Relaxed structures: Ga3V3N8

One point defect at a time was put into Ga3V3N8: N vacancy (site 5 of 8); V vacancy (site 1 of 3); H interstitial. The perfect cell has 28 atoms. Its lattice was held, and the atoms relaxed.

A neutral N vacancy (site 5 of 8) in Ga3V3N8 (Pm), 28-atom cell, spin-polarized, relaxed in PBEsol (VASP):
27
Lattice="0 -6.3703 0 7.961 0 0.0023 3.4852 3.1851 6.875" pbc="T T T"
N 5.403 -3.173 0.263
N 5.403 -0.012 0.263
V 4.998 -4.778 1.045
V 4.994 -1.593 1.116
Ga 2.006 -4.778 1.486
Ga 2.035 -1.593 1.513
N 1.022 -3.187 1.846
N 1.022 0.001 1.846
N 6.52 -4.778 2.233
N 6.51 -1.593 2.285
N 3.761 -4.778 2.503
N 3.745 -1.593 2.478
V 7.396 -3.191 2.644
V 7.396 0.006 2.644
V 3.86 1.593 4.229
V 3.935 -1.593 4.265
N 7.744 -3.239 4.363
N 7.744 0.054 4.363
N 4.661 -3.246 4.749
N 4.661 0.061 4.749
N 10.282 -1.593 4.921
Ga 9.445 -3.305 5.221
Ga 9.445 0.119 5.221
Ga 6.382 -3.205 5.745
Ga 6.382 0.02 5.745
N 6.545 -1.593 6.765
N 6.557 1.593 6.78

A neutral V vacancy (site 1 of 3) in Ga3V3N8 (Pm), 28-atom cell, spin-polarized, relaxed in PBEsol (VASP):
27
Lattice="0 -6.3703 0 7.961 0 0.0023 3.4852 3.1851 6.875" pbc="T T T"
N 3.327 -4.778 0.068
N 5.563 -3.14 0.173
N 5.563 -0.045 0.173
V 5.302 -4.778 0.886
V 5.04 -1.593 1.029
N 3.432 -4.778 1.319
Ga 2.123 -1.593 1.64
N 1.049 -3.148 2.003
N 1.049 -0.037 2.003
N 6.548 -1.593 2.244
N 6.478 -4.778 2.275
N 3.937 -1.593 2.43
Ga 1.919 -4.778 2.565
V 7.37 -3.155 2.666
V 7.37 -0.03 2.666
V 3.921 -1.593 4.346
N 7.614 -3.18 4.396
N 7.614 -0.005 4.396
N 10.194 1.593 4.416
N 10.146 -1.593 4.763
Ga 9.405 -3.239 5.121
N 4.61 -2.965 5.102
N 4.61 -0.22 5.102
Ga 9.405 0.054 5.121
Ga 6.271 -3.324 5.713
Ga 6.271 0.138 5.713
N 6.626 1.593 6.857

A neutral H interstitial in Ga3V3N8 (Pm), 28-atom cell, spin-polarized, relaxed in PBEsol (VASP):
29
Lattice="0 -6.3703 0 7.961 0 0.0023 3.4852 3.1851 6.875" pbc="T T T"
N 5.363 -3.148 0.371
N 5.363 -0.037 0.371
V 4.826 -1.593 1.126
V 4.9 -4.778 1.157
Ga 1.887 -4.778 1.461
Ga 1.818 -1.593 1.465
N 8.763 -3.195 1.764
N 8.763 0.01 1.764
N 3.599 -4.778 2.422
N 6.411 -4.778 2.414
N 3.464 -1.593 2.523
N 6.216 -1.593 2.638
V 7.292 -3.176 2.775
V 7.292 -0.009 2.775
V 4.433 -1.593 3.945
V 4.068 1.593 4.169
N 7.893 -3.178 4.426
N 7.893 -0.007 4.426
N 4.911 -3.232 4.604
N 4.911 0.047 4.604
N 10.507 1.593 5.055
N 2.697 -1.593 5.229
Ga 9.554 -3.171 5.359
Ga 9.554 -0.014 5.359
Ga 6.479 -3.196 5.766
Ga 6.479 0.011 5.766
H 3.194 -1.593 6.14
N 6.524 -1.593 6.777
N 6.517 1.593 6.836
